Relaxed structures: Au

The crystal structure of Au was changed from fcc to Cmcm or bcc. The composition was held, and the atoms and the lattice relaxed within each structure's symmetry.

Au (P63/mmc), relaxed in PBE (GPAW):
{"group": "P6_3/mmc", "cell": {"a": 2.924, "c": 4.923}, "sites": [["Au", "2c", "1/3", "2/3", 0.25]]}
